Crystal record: TaRu3Ga2 (P4/mmm)

TaRu3Ga2 was built from TaRh3In2 (P4/mmm) by replacing Rh by Ru, then replacing In by Ga.

Method
The geometry is from r2SCAN (our DFT code, 500 eV cutoff) under symmetry constraints. Values from the hybrid HSE06 (our DFT code), PBEsol (our DFT code) and the machine-learned potential PET-MAD-S 1.6 follow a separate relaxation.

Computing times, on virtual CPUs of a shared AMD EPYC server
Method | k-points | One run
r2SCAN (our DFT code) | 11×11×4 | 32 s on 1 CPU
r2SCAN (VASP) | 11×11×4 | not given
PBEsol (our DFT code) | 11×11×4 | 23 s on 1 CPU
r2SCAN+SOC (our DFT code) | 11×11×4 | 65 s on 1 CPU
MS-B86bl (VASP) | 11×11×4 | not given
HSE06 (our DFT code) | 9×9×3 | 42 s on 2 CPUs
HISS (our DFT code) | 9×9×3 | 45 s on 2 CPUs
PET-MAD-S 1.6 | n/a | under 1 s on 1 CPU
One run is the wall time to compute the 6-atom cell from scratch, at fixed geometry with those k-points, plus any analysis of its bands, orbitals and charges, which differs between methods.

HSE06 tends to make a metal's bands too wide and its moments too large, so a GGA is often nearer to measurement. The density of states is a broadened average over interpolated bands, and can be 20% or more from the value at the Fermi level itself.

Properties
Property | r2SCAN | HSE06 | PBEsol | PET-MAD-S 1.6
Formation energy (eV/atom) | −0.494 | −0.654 | −0.441 | −0.494
Volume per atom (Å³) | 14.29 | 14.21 | 14.12 | 14.35
Bulk modulus (GPa) | n/a | 244 | 243 | 192
Density of states at E_F (states/eV per atom) | 0.32 | 0.24 | 0.36 | n/a
Shear modulus (GPa) | n/a | 124 | 112 | 100
Debye temperature from elasticity (K) | n/a | 438 | 417 | 394
Highest phonon at Γ (cm⁻¹) | 259 | 260 | 256 | 242

It has no band gap in r2SCAN, and the states at the Fermi level are mainly Ru d. It has none in HSE06 or HISS either. With 15×15×5 k-points in place of 11×11×4, r2SCAN gives a density of states at E_F of 0.29 states/eV per atom.

Stability
At 0 K, r2SCAN finds no imaginary vibration at the zone centre.

Structure
The crystal is tetragonal (P4/mmm). Its primitive cell in fractional coordinates:
a, b, c = 3.092, 3.092, 8.966 Å; α, β, γ = 90°, 90°, 90°
Ru 0.5 0.5 0.5
Ru 0.5 0.5 0.1704
Ru 0.5 0.5 0.8296
Ga 0 0 0.3428
Ga 0 0 0.6572
Ta 0 0 0